Relaxed structures: MoN

In MoN, one Mo atom in 24 (site 1 of 2) was replaced by Mg, Hf or Pt. All runs used one cell of 48 atoms, in which the atoms and the lattice relaxed.

MoN (P31c), relaxed in r2SCAN:
{"group": "P31c", "cell": {"a": 5.738, "c": 5.635}, "sites": [["Mo", "2a", 0, 0, 0.4954], ["Mo", "6c", 0.0278, 0.5132, 0.5018], ["N", "2b", "1/3", "2/3", 0.227], ["N", "6c", 0.1657, 0.8328, 0.7582]]}

Mg substituting for Mo (site 1 of 2) in MoN (P31c), 1 in 24, relaxed in r2SCAN (doubtful: a reported test of magnetic order or of stability may not show what is said of it):
{"group": "R3", "cell": {"a": 9.947, "c": 16.859}, "sites": [["Mg", "3a", 0, 0, 0.9996], ["Mo", "3a", 0, 0, 0.1619], ["Mo", "3a", 0, 0, 0.3333], ["Mo", "3a", 0, 0, 0.5007], ["Mo", "3a", 0, 0, 0.6682], ["Mo", "3a", 0, 0, 0.8383], ["Mo", "9b", 0.0019, 0.5141, 0.4997], ["Mo", "9b", 0.0043, 0.5174, 0.8322], ["Mo", "9b", 0.0087, 0.4896, 0.3333], ["Mo", "9b", 0.1533, 0.8193, 0.5003], ["Mo", "9b", 0.1538, 0.3335, 0.3325], ["Mo", "9b", 0.1566, 0.3419, 0.9998], ["N", "9b", 0.0005, 0.6661, 0.9247], ["N", "9b", 0.0008, 0.3338, 0.4247], ["N", "9b", 0.0015, 0.168, 0.246], ["N", "9b", 0.0019, 0.8332, 0.4144], ["N", "9b", 0.166, 0.6692, 0.7453], ["N", "9b", 0.1663, 0.4995, 0.584], ["N", "9b", 0.167, 0.6692, 0.4145], ["N", "9b", 0.1677, 0.0042, 0.5798]]}

Mg substituting for Mo (site 1 of 2) in MoN (P31c), 1 in 24, relaxed in PBEsol (doubtful: a reported test of magnetic order or of stability may not show what is said of it):
{"group": "R3", "cell": {"a": 9.846, "c": 16.829}, "sites": [["Mg", "3a", 0, 0, 0.9999], ["Mo", "3a", 0, 0, 0.1624], ["Mo", "3a", 0, 0, 0.3333], ["Mo", "3a", 0, 0, 0.5009], ["Mo", "3a", 0, 0, 0.6685], ["Mo", "3a", 0, 0, 0.8381], ["Mo", "9b", 0.0004, 0.4915, 0.9992], ["Mo", "9b", 0.0005, 0.5088, 0.4997], ["Mo", "9b", 0.002, 0.5111, 0.8322], ["Mo", "9b", 0.0081, 0.4941, 0.3332], ["Mo", "9b", 0.1583, 0.8242, 0.5002], ["Mo", "9b", 0.1607, 0.3412, 0.9997], ["N", "9b", 0, 0.3336, 0.4223], ["N", "9b", 0.0001, 0.6669, 0.2558], ["N", "9b", 0.0004, 0.1676, 0.9173], ["N", "9b", 0.002, 0.1678, 0.2468], ["N", "9b", 0.0021, 0.8338, 0.4151], ["N", "9b", 0.1652, 0.668, 0.7462], ["N", "9b", 0.1672, 0.6689, 0.4156], ["N", "9b", 0.1677, 0.0034, 0.5808]]}

Mg substituting for Mo (site 1 of 2) in MoN (P31c), 1 in 24, relaxed in HSE06 (doubtful: a reported test of magnetic order or of stability may not show what is said of it):
{"group": "R3", "cell": {"a": 9.881, "c": 16.737}, "sites": [["Mg", "3a", 0, 0, 0], ["Mo", "3a", 0, 0, 0.1624], ["Mo", "3a", 0, 0, 0.3333], ["Mo", "3a", 0, 0, 0.5008], ["Mo", "3a", 0, 0, 0.668], ["Mo", "3a", 0, 0, 0.8379], ["Mo", "9b", 0.0009, 0.487, 0.999], ["Mo", "9b", 0.0053, 0.5166, 0.1668], ["Mo", "9b", 0.0087, 0.5176, 0.4995], ["Mo", "9b", 0.0099, 0.4904, 0.3332], ["Mo", "9b", 0.0103, 0.5202, 0.8321], ["Mo", "9b", 0.1558, 0.3412, 0.9997], ["N", "9b", 0.0007, 0.6681, 0.2575], ["N", "9b", 0.0011, 0.3339, 0.4242], ["N", "9b", 0.1657, 0.6673, 0.0812], ["N", "9b", 0.1668, 0.4985, 0.9129], ["N", "9b", 0.1669, 0.4976, 0.5844], ["N", "9b", 0.1673, 0.6733, 0.7458], ["N", "9b", 0.1688, 0.0072, 0.5801], ["N", "9b", 0.1689, 0.6728, 0.4145]]}

Hf substituting for Mo (site 1 of 2) in MoN (P31c), 1 in 24, relaxed in r2SCAN (doubtful: a reported test of magnetic order or of stability may not show what is said of it):
{"group": "R3", "cell": {"a": 9.958, "c": 16.957}, "sites": [["Hf", "3a", 0, 0, 0.0002], ["Mo", "3a", 0, 0, 0.1664], ["Mo", "3a", 0, 0, 0.3341], ["Mo", "3a", 0, 0, 0.501], ["Mo", "3a", 0, 0, 0.6679], ["Mo", "3a", 0, 0, 0.8347], ["Mo", "9b", 0.0086, 0.4905, 0.3331], ["Mo", "9b", 0.1536, 0.8178, 0.1661], ["Mo", "9b", 0.1542, 0.8187, 0.4995], ["Mo", "9b", 0.1542, 0.8193, 0.8331], ["Mo", "9b", 0.1545, 0.3337, 0.3325], ["Mo", "9b", 0.1573, 0.3424, 0.9999], ["N", "9b", 0.0003, 0.6673, 0.2578], ["N", "9b", 0.0009, 0.3335, 0.4245], ["N", "9b", 0.0009, 0.8309, 0.0799], ["N", "9b", 0.0013, 0.1696, 0.9148], ["N", "9b", 0.0028, 0.8343, 0.4143], ["N", "9b", 0.0033, 0.1678, 0.2467], ["N", "9b", 0.1665, 0.6672, 0.4146], ["N", "9b", 0.1668, 0.0016, 0.58]]}

Hf substituting for Mo (site 1 of 2) in MoN (P31c), 1 in 24, relaxed in PBEsol (doubtful: a reported test of magnetic order or of stability may not show what is said of it):
{"group": "R3", "cell": {"a": 9.858, "c": 16.915}, "sites": [["Hf", "3a", 0, 0, 0.0005], ["Mo", "3a", 0, 0, 0.1668], ["Mo", "3a", 0, 0, 0.3342], ["Mo", "3a", 0, 0, 0.5013], ["Mo", "3a", 0, 0, 0.6681], ["Mo", "3a", 0, 0, 0.8348], ["Mo", "9b", 0.0076, 0.4948, 0.333], ["Mo", "9b", 0.1577, 0.8242, 0.833], ["Mo", "9b", 0.1578, 0.8241, 0.4994], ["Mo", "9b", 0.1579, 0.8228, 0.1662], ["Mo", "9b", 0.1584, 0.3334, 0.3325], ["Mo", "9b", 0.1614, 0.341, 0.9997], ["N", "9b", 0.0001, 0.3334, 0.4222], ["N", "9b", 0.0002, 0.6667, 0.9221], ["N", "9b", 0.0005, 0.1696, 0.9149], ["N", "9b", 0.0006, 0.8302, 0.0814], ["N", "9b", 0.002, 0.8344, 0.415], ["N", "9b", 0.0023, 0.1674, 0.2473], ["N", "9b", 0.1668, 0.0015, 0.581], ["N", "9b", 0.1673, 0.668, 0.4154]]}

Hf substituting for Mo (site 1 of 2) in MoN (P31c), 1 in 24, relaxed in HSE06 (doubtful: a reported test of magnetic order or of stability may not show what is said of it):
{"group": "R3", "cell": {"a": 9.889, "c": 16.852}, "sites": [["Hf", "3a", 0, 0, 0.0002], ["Mo", "3a", 0, 0, 0.1664], ["Mo", "3a", 0, 0, 0.3341], ["Mo", "3a", 0, 0, 0.501], ["Mo", "3a", 0, 0, 0.6678], ["Mo", "3a", 0, 0, 0.8345], ["Mo", "9b", 0.0084, 0.4906, 0.3331], ["Mo", "9b", 0.1544, 0.3348, 0.3324], ["Mo", "9b", 0.1551, 0.8162, 0.166], ["Mo", "9b", 0.1554, 0.8171, 0.4994], ["Mo", "9b", 0.1556, 0.8176, 0.833], ["Mo", "9b", 0.158, 0.3434, 0.9998], ["N", "9b", 0.0003, 0.6661, 0.924], ["N", "9b", 0.0009, 0.3335, 0.4239], ["N", "9b", 0.001, 0.8332, 0.7483], ["N", "9b", 0.0027, 0.8314, 0.0803], ["N", "9b", 0.0027, 0.1711, 0.9149], ["N", "9b", 0.0048, 0.8352, 0.4144], ["N", "9b", 0.0053, 0.1686, 0.2471], ["N", "9b", 0.1658, 0.0003, 0.5803]]}

Pt substituting for Mo (site 1 of 2) in MoN (P31c), 1 in 24, relaxed in r2SCAN (doubtful: a reported test of magnetic order or of stability may not show what is said of it):
{"group": "R3", "cell": {"a": 9.964, "c": 16.962}, "sites": [["Mo", "3a", 0, 0, 0.1721], ["Mo", "3a", 0, 0, 0.3366], ["Mo", "3a", 0, 0, 0.5017], ["Mo", "3a", 0, 0, 0.669], ["Mo", "3a", 0, 0, 0.8371], ["Mo", "9b", 0.0024, 0.4862, 0.3316], ["Mo", "9b", 0.1535, 0.3358, 0.3324], ["Mo", "9b", 0.1536, 0.8152, 0.4989], ["Mo", "9b", 0.1538, 0.8176, 0.1656], ["Mo", "9b", 0.1538, 0.3382, 0.9983], ["Mo", "9b", 0.154, 0.8186, 0.8321], ["N", "9b", 0, 0.3329, 0.7577], ["N", "9b", 0.0001, 0.6671, 0.258], ["N", "9b", 0.0016, 0.8337, 0.7471], ["N", "9b", 0.0017, 0.1747, 0.9096], ["N", "9b", 0.0022, 0.8184, 0.0804], ["N", "9b", 0.0023, 0.1664, 0.2476], ["N", "9b", 0.0025, 0.1661, 0.5809], ["N", "9b", 0.0031, 0.8352, 0.4144], ["Pt", "3a", 0, 0, 0.015]]}

Pt substituting for Mo (site 1 of 2) in MoN (P31c), 1 in 24, relaxed in PBEsol (doubtful: a reported test of magnetic order or of stability may not show what is said of it):
{"group": "R3", "cell": {"a": 9.87, "c": 16.901}, "sites": [["Mo", "3a", 0, 0, 0.1712], ["Mo", "3a", 0, 0, 0.3361], ["Mo", "3a", 0, 0, 0.5018], ["Mo", "3a", 0, 0, 0.6693], ["Mo", "3a", 0, 0, 0.8372], ["Mo", "9b", 0.0043, 0.4909, 0.3319], ["Mo", "9b", 0.1554, 0.8204, 0.499], ["Mo", "9b", 0.1565, 0.3341, 0.3324], ["Mo", "9b", 0.1568, 0.8233, 0.8322], ["Mo", "9b", 0.1569, 0.8231, 0.1656], ["Mo", "9b", 0.1572, 0.3382, 0.9985], ["N", "9b", 0, 0.6671, 0.2566], ["N", "9b", 0.0001, 0.1735, 0.9107], ["N", "9b", 0.0003, 0.1649, 0.5813], ["N", "9b", 0.0008, 0.3338, 0.4228], ["N", "9b", 0.0011, 0.8195, 0.0813], ["N", "9b", 0.0012, 0.8343, 0.4145], ["N", "9b", 0.0013, 0.1664, 0.2475], ["N", "9b", 0.1663, 0.6669, 0.4146], ["Pt", "3a", 0, 0, 0.0128]]}

Pt substituting for Mo (site 1 of 2) in MoN (P31c), 1 in 24, relaxed in HSE03 (doubtful: a reported test of magnetic order or of stability may not show what is said of it):
{"group": "R3", "cell": {"a": 9.897, "c": 16.855}, "sites": [["Mo", "3a", 0, 0, 0.1726], ["Mo", "3a", 0, 0, 0.3365], ["Mo", "3a", 0, 0, 0.5015], ["Mo", "3a", 0, 0, 0.6687], ["Mo", "3a", 0, 0, 0.8366], ["Mo", "9b", 0.0011, 0.4856, 0.3316], ["Mo", "9b", 0.154, 0.337, 0.3323], ["Mo", "9b", 0.1544, 0.3388, 0.9983], ["Mo", "9b", 0.1546, 0.817, 0.1656], ["Mo", "9b", 0.1547, 0.8144, 0.4989], ["Mo", "9b", 0.1548, 0.8182, 0.832], ["N", "9b", 0.0001, 0.6671, 0.2574], ["N", "9b", 0.0001, 0.3329, 0.7571], ["N", "9b", 0.0027, 0.1754, 0.9098], ["N", "9b", 0.0028, 0.8185, 0.0803], ["N", "9b", 0.0029, 0.1666, 0.2482], ["N", "9b", 0.0033, 0.8343, 0.747], ["N", "9b", 0.0041, 0.167, 0.5811], ["N", "9b", 0.0043, 0.8355, 0.4148], ["Pt", "3a", 0, 0, 0.0156]]}

Pt substituting for Mo (site 1 of 2) in MoN (P31c), 1 in 24, relaxed in HSE06 (doubtful: a reported test of magnetic order or of stability may not show what is said of it):
{"group": "R3", "cell": {"a": 9.895, "c": 16.843}, "sites": [["Mo", "3a", 0, 0, 0.1727], ["Mo", "3a", 0, 0, 0.3364], ["Mo", "3a", 0, 0, 0.5013], ["Mo", "3a", 0, 0, 0.6686], ["Mo", "3a", 0, 0, 0.8363], ["Mo", "9b", 0.1516, 0.3338, 0.6649], ["Mo", "9b", 0.154, 0.3381, 0.3324], ["Mo", "9b", 0.1543, 0.3389, 0.9983], ["Mo", "9b", 0.1549, 0.8158, 0.1656], ["Mo", "9b", 0.1551, 0.8132, 0.4989], ["Mo", "9b", 0.1552, 0.8171, 0.8321], ["N", "9b", 0.0003, 0.333, 0.7573], ["N", "9b", 0.0003, 0.6667, 0.9242], ["N", "9b", 0.0034, 0.1668, 0.2484], ["N", "9b", 0.0036, 0.8185, 0.0802], ["N", "9b", 0.0036, 0.1761, 0.9095], ["N", "9b", 0.0046, 0.8349, 0.7468], ["N", "9b", 0.0053, 0.8358, 0.415], ["N", "9b", 0.0056, 0.1679, 0.5811], ["Pt", "3a", 0, 0, 0.0159]]}
